Relaxed structures: CaPd2Zn2

Films of CaPd2Zn2 with (100) faces were cut to different thicknesses. Each has the bulk's composition, and bare surfaces. Indices refer to the conventional cell of the ordered crystal (I4/mmm). The in-plane lattice was held at the bulk's, and all atoms relaxed.

CaPd2Zn2 (I4/mmm), relaxed in r2SCAN:
{"group": "I4/mmm", "cell": {"a": 4.142, "c": 21.564}, "sites": [["Ca", "4e", 0, 0, 0.1306], ["Pd", "4d", 0, 0.5, 0.25], ["Pd", "4e", 0, 0, 0.4321], ["Zn", "4c", 0, 0.5, 0], ["Zn", "4e", 0, 0, 0.3166]]}

CaPd2Zn2 (I4/mmm), relaxed in PBEsol:
{"group": "I4/mmm", "cell": {"a": 4.098, "c": 21.579}, "sites": [["Ca", "4e", 0, 0, 0.1306], ["Pd", "4d", 0, 0.5, 0.25], ["Pd", "4e", 0, 0, 0.4319], ["Zn", "4c", 0, 0.5, 0], ["Zn", "4e", 0, 0, 0.3173]]}

The (100) surface of CaPd2Zn2 (I4/mmm), 4.1 Å film, relaxed in r2SCAN:
20
Lattice="21.5608 0 0 0 4.1419 0 0 0 15.0486" pbc="T T F"
Zn 10.78 0 6.176
Zn 3.956 2.071 6.269
Zn 17.605 2.071 6.269
Ca 7.785 2.071 6.615
Ca 13.776 2.071 6.615
Pd 5.366 0 6.661
Pd 16.195 0 6.661
Zn 0 0 6.76
Pd 1.48 2.071 6.879
Pd 20.081 2.071 6.879
Pd 9.301 0 8.17
Pd 12.26 0 8.17
Zn 10.78 2.071 8.289
Ca 2.996 0 8.434
Ca 18.565 0 8.434
Pd 5.414 2.071 8.387
Pd 16.146 2.071 8.387
Zn 6.825 0 8.779
Zn 14.736 0 8.779
Zn 0 2.071 8.873

The (100) surface of CaPd2Zn2 (I4/mmm), 4.1 Å film, relaxed in PBEsol:
20
Lattice="21.5794 0 0 0 4.0977 0 0 0 15.0486" pbc="T T F"
Zn 10.79 0 6.169
Zn 3.943 2.049 6.264
Zn 17.637 2.049 6.264
Ca 7.779 2.049 6.631
Ca 13.8 2.049 6.631
Pd 5.381 0 6.672
Pd 16.198 0 6.672
Zn 0 0 6.78
Pd 1.483 2.049 6.892
Pd 20.096 2.049 6.892
Pd 9.307 0 8.157
Pd 12.273 0 8.157
Zn 10.79 2.049 8.269
Ca 3.01 0 8.417
Ca 18.569 0 8.417
Pd 5.408 2.049 8.377
Pd 16.171 2.049 8.377
Zn 6.847 0 8.785
Zn 14.732 0 8.785
Zn 0 2.049 8.879

The (100) surface of CaPd2Zn2 (I4/mmm), 6.1 Å film, relaxed in r2SCAN:
30
Lattice="21.5608 0 0 0 4.1419 0 0 0 17.0973" pbc="T T F"
Zn 3.907 2.071 6.319
Zn 17.653 2.071 6.319
Zn 0 0 6.439
Zn 10.78 0 6.495
Pd 1.44 2.071 6.539
Pd 20.121 2.071 6.539
Ca 7.816 2.071 6.622
Ca 13.744 2.071 6.622
Pd 5.245 0 6.661
Pd 16.316 0 6.661
Ca 2.713 0 8.549
Zn 6.824 0 8.549
Pd 9.282 0 8.549
Pd 12.279 0 8.549
Zn 14.737 0 8.549
Ca 18.848 0 8.549
Zn 0 2.071 8.549
Pd 5.321 2.071 8.549
Zn 10.78 2.071 8.549
Pd 16.24 2.071 8.549
Pd 5.245 0 10.436
Pd 16.316 0 10.436
Ca 7.816 2.071 10.475
Ca 13.744 2.071 10.475
Zn 10.78 0 10.603
Pd 1.44 2.071 10.559
Pd 20.121 2.071 10.559
Zn 0 0 10.658
Zn 3.907 2.071 10.779
Zn 17.653 2.071 10.779

The (100) surface of CaPd2Zn2 (I4/mmm), 6.1 Å film, relaxed in PBEsol:
30
Lattice="21.5794 0 0 0 4.0977 0 0 0 17.0973" pbc="T T F"
Zn 3.897 2.049 6.329
Zn 17.683 2.049 6.329
Zn 0 0 6.455
Zn 10.79 0 6.505
Pd 1.44 2.049 6.551
Ca 7.805 2.049 6.645
Ca 13.774 2.049 6.645
Pd 20.139 2.049 6.551
Pd 5.253 0 6.683
Pd 16.327 0 6.683
Ca 2.714 0 8.549
Zn 6.842 0 8.549
Pd 9.288 0 8.549
Pd 12.291 0 8.549
Zn 14.737 0 8.549
Ca 18.865 0 8.549
Zn 0 2.049 8.549
Pd 5.321 2.049 8.549
Zn 10.79 2.049 8.549
Pd 16.259 2.049 8.549
Pd 5.253 0 10.414
Pd 16.327 0 10.414
Pd 1.44 2.049 10.547
Ca 7.805 2.049 10.452
Ca 13.774 2.049 10.452
Pd 20.139 2.049 10.547
Zn 0 0 10.642
Zn 10.79 0 10.592
Zn 3.897 2.049 10.769
Zn 17.683 2.049 10.769

The (100) surface of CaPd2Zn2 (I4/mmm), 8.2 Å film, relaxed in r2SCAN:
40
Lattice="21.5608 0 0 0 4.1419 0 0 0 19.1459" pbc="T T F"
Zn 3.911 2.071 6.338
Zn 17.649 2.071 6.338
Zn 10.78 0 6.394
Zn 0 0 6.52
Pd 1.438 2.071 6.609
Ca 7.804 2.071 6.619
Ca 13.757 2.071 6.619
Pd 20.123 2.071 6.609
Pd 5.295 0 6.66
Pd 16.266 0 6.66
Pd 9.308 0 8.43
Pd 12.253 0 8.43
Ca 2.748 0 8.501
Ca 18.813 0 8.501
Pd 5.376 2.071 8.514
Zn 10.78 2.071 8.458
Pd 16.185 2.071 8.514
Zn 6.849 0 8.598
Zn 14.711 0 8.598
Zn 0 2.071 8.63
Zn 10.78 0 10.516
Zn 3.931 2.071 10.547
Zn 17.63 2.071 10.547
Pd 5.405 0 10.632
Pd 16.156 0 10.632
Ca 8.032 2.071 10.645
Ca 13.528 2.071 10.645
Zn 0 0 10.687
Pd 1.473 2.071 10.716
Pd 20.088 2.071 10.716
Ca 2.977 0 12.526
Pd 9.343 0 12.536
Pd 12.218 0 12.536
Ca 18.584 0 12.526
Pd 5.486 2.071 12.486
Pd 16.075 2.071 12.486
Zn 10.78 2.071 12.626
Zn 6.869 0 12.808
Zn 14.692 0 12.808
Zn 0 2.071 12.751

The (100) surface of CaPd2Zn2 (I4/mmm), 8.2 Å film, relaxed in PBEsol:
40
Lattice="21.5794 0 0 0 4.0977 0 0 0 19.1459" pbc="T T F"
Zn 10.79 0 6.388
Zn 3.905 2.049 6.364
Zn 17.674 2.049 6.364
Zn 0 0 6.592
Pd 1.44 2.049 6.644
Ca 7.791 2.049 6.644
Ca 13.788 2.049 6.644
Pd 20.14 2.049 6.644
Pd 5.309 0 6.697
Pd 16.27 0 6.697
Pd 9.317 0 8.416
Pd 12.263 0 8.416
Ca 2.75 0 8.516
Ca 18.829 0 8.516
Pd 5.385 2.049 8.528
Zn 10.79 2.049 8.461
Pd 16.194 2.049 8.528
Zn 6.876 0 8.618
Zn 14.703 0 8.618
Zn 0 2.049 8.657
Zn 10.79 0 10.488
Zn 3.914 2.049 10.528
Zn 17.666 2.049 10.528
Pd 5.404 0 10.618
Pd 16.175 0 10.618
Ca 8.039 2.049 10.63
Ca 13.54 2.049 10.63
Zn 0 0 10.685
Pd 1.473 2.049 10.73
Pd 20.106 2.049 10.73
Pd 5.48 2.049 12.448
Pd 16.099 2.049 12.448
Ca 2.998 0 12.502
Pd 9.35 0 12.502
Pd 12.229 0 12.502
Ca 18.581 0 12.502
Zn 10.79 2.049 12.554
Zn 6.884 0 12.782
Zn 14.695 0 12.782
Zn 0 2.049 12.758
